Relaxed structures: Y3MoC3

One point defect at a time was put into Y3MoC3: Mo-on-Y antisite (site 1 of 2); Y vacancy (site 2 of 2); Y-on-Mo antisite. The perfect cell has 28 atoms. Its lattice was held, and the atoms relaxed.

Y3MoC3 (Cmcm), relaxed in r2SCAN+rVV10:
{"group": "Cmcm", "cell": {"a": 8.811, "b": 10.524, "c": 5.142}, "sites": [["C", "4c", 0, 0.1242, 0.25], ["C", "8g", 0.2067, 0.3798, 0.25], ["Mo", "4c", 0, 0.3092, 0.25], ["Y", "4c", 0, 0.11, 0.75], ["Y", "8g", 0.2166, 0.3835, 0.75]]}

A neutral Mo-on-Y antisite (site 1 of 2) in Y3MoC3 (Cmcm), 28-atom cell, relaxed in r2SCAN:
28
Lattice="4.4119 -5.2843 -5.1555 -4.4119 -5.2843 -5.1555 4.4119 5.2843 -5.1555" pbc="T T T"
Y 1.9 -6.668 -11.605
Y 4.365 -4.14 -11.605
C 1.753 -4.006 -11.605
C -0.034 -9.321 -9.136
Mo -0.025 -7.33 -9.099
C 2.593 -1.254 -9.053
Y 0.007 -1.141 -9.082
Y 2.464 1.253 -9.066
C 1.787 -6.609 -9.037
Y 1.918 -4.085 -9.025
Mo 4.387 -2.046 -8.956
C 6.199 -1.325 -9.018
Y 6.329 1.199 -9.029
C 4.378 -4.037 -8.918
Y -1.942 -6.451 -6.449
Y 1.893 -6.532 -6.449
Mo 4.15 -4.266 -6.449
C 2.156 -3.982 -6.449
C -1.732 -3.937 -6.449
Mo 0.098 -3.298 -6.449
C 0.047 -1.376 -6.449
Y 2.563 -1.263 -6.449
C 2.617 1.348 -6.449
Mo 4.404 2.13 -6.449
C 2.593 -1.254 -3.846
Y 0.007 -1.141 -3.816
Y 2.464 1.253 -3.833
C -0.048 -1.091 -1.294

A neutral Mo-on-Y antisite (site 1 of 2) in Y3MoC3 (Cmcm), 28-atom cell, relaxed in PBEsol:
28
Lattice="4.3937 -5.1888 -5.0933 -4.3937 -5.1888 -5.0933 4.3937 5.1888 -5.0933" pbc="T T T"
Y 1.897 -6.537 -11.465
Y 4.363 -4.067 -11.465
C 1.783 -3.905 -11.465
C -0.025 -9.145 -9.059
Mo -0.019 -7.174 -8.998
Y 0.004 -1.136 -8.966
Y 2.454 1.228 -8.951
C 1.811 -6.491 -8.917
Y 1.917 -3.993 -8.916
C 2.551 -1.256 -8.944
C 6.204 -1.302 -8.919
Y 6.311 1.196 -8.92
C 4.369 -3.956 -8.777
Mo 4.374 -1.985 -8.838
Y -1.942 -6.357 -6.372
Y 1.896 -6.402 -6.372
Mo 4.191 -4.179 -6.372
C -1.805 -3.856 -6.372
C 2.145 -3.887 -6.372
Mo 0.077 -3.281 -6.372
C 0.037 -1.366 -6.372
Y 2.537 -1.267 -6.372
C 2.582 1.33 -6.372
Mo 4.384 2.08 -6.372
C 2.551 -1.256 -3.799
Y 0.004 -1.136 -3.778
Y 2.454 1.228 -3.792
C -0.046 -1.062 -1.278

A neutral Mo-on-Y antisite (site 1 of 2) in Y3MoC3 (Cmcm), 28-atom cell, relaxed in r2SCAN+rVV10:
28
Lattice="4.4054 -5.2621 -5.1422 -4.4054 -5.2621 -5.1422 4.4054 5.2621 -5.1422" pbc="T T T"
Y 1.895 -6.636 -11.575
Y 4.363 -4.121 -11.575
C 1.757 -3.988 -11.575
C -0.032 -9.282 -9.114
Mo -0.024 -7.294 -9.075
Y 0.006 -1.141 -9.056
C 1.792 -6.58 -9.011
Y 1.914 -4.064 -9.001
C 2.582 -1.254 -9.029
C 6.198 -1.318 -8.997
Y 2.463 1.246 -9.041
Y 6.32 1.199 -9.007
C 4.374 -4.02 -8.894
Mo 4.382 -2.032 -8.932
Y 1.89 -6.5 -6.433
Y -1.939 -6.428 -6.433
Mo 4.159 -4.243 -6.433
C 2.154 -3.959 -6.433
C -1.751 -3.918 -6.433
Mo 0.092 -3.293 -6.433
C 0.044 -1.374 -6.433
Y 2.559 -1.263 -6.433
C 2.607 1.34 -6.433
Mo 4.397 2.118 -6.433
C 2.582 -1.254 -3.837
Y 0.006 -1.141 -3.809
Y 2.463 1.246 -3.825
C -0.046 -1.085 -1.291

A neutral Y vacancy (site 2 of 2) in Y3MoC3 (Cmcm), 28-atom cell, relaxed in r2SCAN:
27
Lattice="4.4119 -5.2843 -5.1555 -4.4119 -5.2843 -5.1555 4.4119 5.2843 -5.1555" pbc="T T T"
C 4.394 -4.012 -14.165
Y 4.371 -4.18 -11.6
C 1.799 -3.742 -11.6
Y 1.882 -4.134 -9.087
Mo 4.39 -2.052 -9.059
C 6.176 -1.306 -9.143
Mo -0.022 -7.337 -8.985
C 4.394 -4.012 -9.035
Y -0.044 -1.187 -8.969
C 2.606 -1.245 -9.012
Y 6.294 1.15 -8.958
Y 2.478 1.226 -9.031
C 1.765 -6.59 -8.901
Y -1.902 -6.559 -6.444
Y 1.878 -6.492 -6.444
C -1.715 -4.142 -6.444
C 1.846 -3.969 -6.444
Y 4.497 -4.049 -6.444
Mo 0.028 -3.237 -6.444
C 0.168 -1.322 -6.444
Y 2.583 -1.212 -6.444
C 2.584 1.273 -6.444
Mo 4.381 2.116 -6.444
Y -0.044 -1.187 -3.92
C 2.606 -1.245 -3.877
Y 2.478 1.226 -3.858
C -0.019 -1.235 -1.289

A neutral Y vacancy (site 2 of 2) in Y3MoC3 (Cmcm), 28-atom cell, relaxed in PBEsol:
27
Lattice="4.3937 -5.1888 -5.0933 -4.3937 -5.1888 -5.0933 4.3937 5.1888 -5.0933" pbc="T T T"
C 4.38 -3.931 -13.996
Y 4.356 -4.089 -11.46
C 1.812 -3.684 -11.46
Y 1.882 -4.039 -8.969
C 6.178 -1.289 -9.019
Mo -0.02 -7.18 -8.887
C 4.38 -3.931 -8.924
Mo 4.374 -1.991 -8.94
Y -0.04 -1.174 -8.869
C 2.56 -1.234 -8.904
Y 6.275 1.15 -8.858
Y 2.467 1.214 -8.92
C 1.784 -6.478 -8.807
Y -1.899 -6.45 -6.367
Y 1.873 -6.388 -6.367
C -1.729 -4.067 -6.367
Y 4.481 -3.962 -6.367
C 1.869 -3.893 -6.367
Mo 0.03 -3.204 -6.367
C 0.159 -1.303 -6.367
Y 2.556 -1.201 -6.367
C 2.544 1.257 -6.367
Mo 4.363 2.048 -6.367
Y -0.04 -1.174 -3.864
C 2.56 -1.234 -3.829
Y 2.467 1.214 -3.813
C -0.018 -1.219 -1.273

A neutral Y vacancy (site 2 of 2) in Y3MoC3 (Cmcm), 28-atom cell, relaxed in r2SCAN+rVV10:
27
Lattice="4.4054 -5.2621 -5.1422 -4.4054 -5.2621 -5.1422 4.4054 5.2621 -5.1422" pbc="T T T"
C 4.388 -3.994 -14.129
Y 4.363 -4.16 -11.57
C 1.799 -3.735 -11.57
Y 1.878 -4.115 -9.063
C 6.175 -1.303 -9.115
Mo -0.021 -7.3 -8.965
C 4.388 -3.994 -9.011
Mo 4.384 -2.038 -9.032
C 2.594 -1.241 -8.99
Y 2.476 1.226 -9.008
C 1.77 -6.565 -8.883
Y -0.043 -1.185 -8.947
Y 6.283 1.147 -8.935
Y -1.899 -6.533 -6.428
Y 1.875 -6.468 -6.428
C -1.718 -4.124 -6.428
C 1.851 -3.952 -6.428
Y 4.492 -4.026 -6.428
Mo 0.028 -3.228 -6.428
C 0.165 -1.316 -6.428
Y 2.58 -1.207 -6.428
C 2.572 1.27 -6.428
Mo 4.375 2.1 -6.428
Y -0.043 -1.185 -3.908
C 2.594 -1.241 -3.866
Y 2.476 1.226 -3.847
C -0.018 -1.23 -1.286

A neutral Y-on-Mo antisite in Y3MoC3 (Cmcm), 28-atom cell, relaxed in r2SCAN:
{"group": "Imm2", "cell": {"a": 8.824, "b": 10.311, "c": 10.569}, "sites": [["C", "2a", 0, 0, 0.1293], ["C", "2b", 0, 0.5, 0.1046], ["C", "4c", 0.2086, 0, 0.3774], ["C", "4c", 0.2383, 0.5, 0.4012], ["C", "4d", 0, 0.2534, 0.869], ["C", "8e", 0.2081, 0.246, 0.6211], ["Mo", "2a", 0, 0, 0.31], ["Mo", "4d", 0, 0.2494, 0.6873], ["Y", "2a", 0, 0, 0.8862], ["Y", "2b", 0, 0.5, 0.3241], ["Y", "2b", 0, 0.5, 0.8832], ["Y", "4c", 0.2223, 0.5, 0.6207], ["Y", "4c", 0.2225, 0, 0.6106], ["Y", "4d", 0, 0.2505, 0.1053], ["Y", "8e", 0.2214, 0.2515, 0.3838]]}

A neutral Y-on-Mo antisite in Y3MoC3 (Cmcm), 28-atom cell, relaxed in PBEsol:
{"group": "Imm2", "cell": {"a": 8.787, "b": 10.187, "c": 10.378}, "sites": [["C", "2a", 0, 0, 0.129], ["C", "2b", 0, 0.5, 0.1088], ["C", "4c", 0.212, 0, 0.3763], ["C", "4c", 0.2412, 0.5, 0.3981], ["C", "4d", 0, 0.2529, 0.8687], ["C", "8e", 0.211, 0.2472, 0.6212], ["Mo", "2a", 0, 0, 0.3124], ["Mo", "4d", 0, 0.2498, 0.6843], ["Y", "2a", 0, 0, 0.885], ["Y", "2b", 0, 0.5, 0.3299], ["Y", "2b", 0, 0.5, 0.8831], ["Y", "4c", 0.2223, 0, 0.6132], ["Y", "4c", 0.2233, 0.5, 0.6222], ["Y", "4d", 0, 0.251, 0.106], ["Y", "8e", 0.2224, 0.2502, 0.3823]]}

A neutral Y-on-Mo antisite in Y3MoC3 (Cmcm), 28-atom cell, relaxed in r2SCAN+rVV10:
{"group": "Imm2", "cell": {"a": 8.811, "b": 10.284, "c": 10.524}, "sites": [["C", "2a", 0, 0, 0.1292], ["C", "2b", 0, 0.5, 0.1052], ["C", "4c", 0.2093, 0, 0.3773], ["C", "4c", 0.2388, 0.5, 0.4006], ["C", "4d", 0, 0.2534, 0.8689], ["C", "8e", 0.2089, 0.2462, 0.6211], ["Mo", "2a", 0, 0, 0.3105], ["Mo", "4d", 0, 0.2495, 0.6867], ["Y", "2a", 0, 0, 0.8858], ["Y", "2b", 0, 0.5, 0.325], ["Y", "2b", 0, 0.5, 0.8831], ["Y", "4c", 0.2223, 0.5, 0.621], ["Y", "4c", 0.2223, 0, 0.6113], ["Y", "4d", 0, 0.2504, 0.1055], ["Y", "8e", 0.2213, 0.2513, 0.3835]]}
